Trigonal Ga2Al3N5 from first principles

The starting structure is that of AlN (F-43m), with 2/5 of the Al replaced by Ga in one ordered arrangement.

We optimised the atoms and lattice with plane-wave PBEsol in VASP, keeping the symmetry. For comparison we relaxed it with the machine-learned potential SevenNet-l3i5.

Computing times, on virtual CPUs of a shared server
Method | k-points | One run
PBEsol (VASP) | 9×9×9 | 4.5 min on 1 CPU
SevenNet-l3i5 | n/a | under 1 s on 1 CPU
One run is the wall time to compute the 10-atom cell from scratch, at fixed geometry with those k-points, plus any analysis of its bands, orbitals and charges, which differs between methods.

The crystal is trigonal (R3m). Its primitive cell in extended XYZ format, in Å:
10
Lattice="1.5648 2.7104 0 1.5648 -2.7104 0 -1.5648 0.9035 -12.7723" pbc="T T T"
N 1.565 -0.903 -0.671
N 1.565 0.903 -3.159
N 0 0 -5.799
N 0 1.807 -8.301
N 1.565 0.903 -10.805
Al 1.565 -0.903 -2.559
Al 0 0 -7.686
Al 0 1.807 -10.2
Ga 1.565 0.903 -12.76
Ga 1.565 0.903 -5.115

Al has 4 N at 1.89 to 1.91 Å; Ga has 4 N at 1.93 to 1.96 Å.

Property | PBEsol | SevenNet-l3i5
Band gap (eV) | 2.83 | n/a
Formation energy (eV/atom) | −1.143 | −1.063
Volume per atom (Å³) | 10.83 | 11.06
Bulk modulus (GPa) | n/a | 185
Harmonic-mean electron mass (m_e) | 0.239 | n/a
Harmonic-mean hole mass (m_e) | 0.56 | n/a
Highest TO phonon at Γ (cm⁻¹) | 825 | 795

In PBEsol the gap is direct; the valence edge is mainly N p; the conduction edge is mainly N s and Ga s.

At 0 K, PBEsol finds no imaginary vibration at the zone centre.